Pd3Cd2 (I4/mmm)

This crystal was modelled from Pd3Al2 (I4/mmm) by replacing Al by Cd.

Method
The geometry is from r2SCAN (our DFT code, 500 eV cutoff) under symmetry constraints. Single-point runs followed with RPA@r2SCAN (VASP). Values from the hybrid HSE06 (our DFT code) and PBEsol (our DFT code) follow a separate relaxation.

Computing times, on virtual CPUs of a shared AMD EPYC server
Method | k-points | One run
r2SCAN (our DFT code) | 12×12×12 | 61 s on 1 CPU
PBEsol (our DFT code) | 12×12×12 | 37 s on 1 CPU
LAK (VASP) | 12×12×12 | not given
SCAN+rVV10 (VASP) | 12×12×12 | not given
HSE06 (our DFT code) | 10×10×10 | 45 s on 12 CPUs
RPA@r2SCAN (VASP) | n/a | not given
PBEsol+DMFT (w2dynamics) | 12×12×12 | not given
One run is the wall time to compute the 5-atom cell from scratch, at fixed geometry with those k-points, plus any analysis of its bands, orbitals and charges, which differs between methods. The RPA's time for a cell covers about twenty starts of its program, on the primitive cell and several k-meshes, which count as one run. DMFT's k-points and times are for primitive cells, which can have fewer atoms, and one run covers its bands and all the iterations of its loop.

The RPA's numerical error is about 5 meV per atom in a crystal with a clear gap and 15 in one without, or at times three times that, so it doesn't resolve smaller differences. HSE06 tends to make a metal's bands too wide and its moments too large, so a GGA is often nearer to measurement. The density of states is a broadened average over interpolated bands, and can be 20% or more from the value at the Fermi level itself.

Structure
{"space_group": "I4/mmm (No. 139)", "abc_angstrom": [3.042, 3.042, 17.837], "angles": [90, 90, 90], "sites": [["Cd", "4e", 0, 0, 0.3975], ["Pd", "2a", 0, 0, 0], ["Pd", "4e", 0, 0, 0.2008]]}

Properties
Formation energy (eV/atom): r2SCAN gives −0.390, HSE06 gives −0.505, PBEsol gives −0.350, RPA@r2SCAN gives −0.426
Volume per atom (Å³): r2SCAN gives 16.50, HSE06 gives 16.67, PBEsol gives 16.07
Bulk modulus (GPa): PBEsol gives 148
Density of states at E_F (states/eV per atom): r2SCAN gives 0.28, HSE06 gives 0.24, PBEsol gives 0.30
Highest phonon at Γ (cm⁻¹): r2SCAN gives 185, HSE06 gives 183, PBEsol gives 197

It has no band gap in r2SCAN, and the states at the Fermi level are mainly Pd d and Pd s. It has none in HSE06 either. Dynamical mean-field theory (PBEsol+DMFT in w2dynamics; U = 5.1 eV and J = 0.7 eV on Pd d) describes the paramagnet at 600 K. Such results depend on U and J. The paramagnet is a Fermi liquid. It has a mass enhancement of 1.0 and no large unscreened d moment.

Stability
At 0 K, r2SCAN finds no imaginary vibration at the zone centre.